Monoclinic Li5HfP3 from first principles

Li5HfP3 was built from Li5TiP3 (C2/c) by replacing Ti by Hf.

We optimised the atoms and lattice with plane-wave PBE in VASP, keeping the symmetry. We then ran the hybrid HSEsol (VASP) and rSCAN (GPAW) on the result. For comparison we relaxed it with the machine-learned potential PET-OMat-S.

Computing times, on virtual CPUs of a shared server
Method | k-points | One run
PBE (VASP) | 6×6×4 | not given
rSCAN (GPAW) | 6×6×4 | 20 min on 8 CPUs
HSEsol (VASP) | 3×3×2 | not given
PET-OMat-S | n/a | under 1 s on 1 CPU
One run is the wall time to compute the 18-atom cell from scratch, at fixed geometry with those k-points, plus any analysis of its bands, orbitals and charges, which differs between methods.

The formation energy's elemental references include orthorhombic P.

The crystal is monoclinic (C2/c). Its primitive cell in fractional coordinates:
a, b, c = 7.279, 7.279, 8.416 Å; α, β, γ = 106.91°, 106.91°, 48.71°
Li 0.5618 0.088 0.4013
Li 0.912 0.4382 0.0987
Li 0.5824 0.0722 0.9252
Li 0.088 0.5618 0.9013
Li 0.2693 0.7307 0.75
Li 0.9278 0.4176 0.5748
Li 0.4382 0.912 0.5987
Li 0.0722 0.5824 0.4252
Li 0.7307 0.2693 0.25
Li 0.4176 0.9278 0.0748
P 0 0 0.5
P 0 0 0
P 0.3627 0.3192 0.6706
P 0.6373 0.6808 0.3294
P 0.3192 0.3627 0.1706
P 0.6808 0.6373 0.8294
Hf 0.2389 0.7611 0.25
Hf 0.7611 0.2389 0.75

At 0 K, PET-OMat-S finds no imaginary vibration at the zone centre.

Property | Method and value
Band gap (eV) | PBE gives 1.05, HSEsol gives 1.58, rSCAN gives 1.28
Formation energy (eV/atom) | PBE gives −0.817, PET-OMat-S gives −0.823
Volume per atom (Å³) | PBE gives 17.64, PET-OMat-S gives 17.58
Bulk modulus (GPa) | PET-OMat-S gives 46

In PBE the gap is indirect; the valence edge is mainly P p; the conduction edge is mainly Hf d.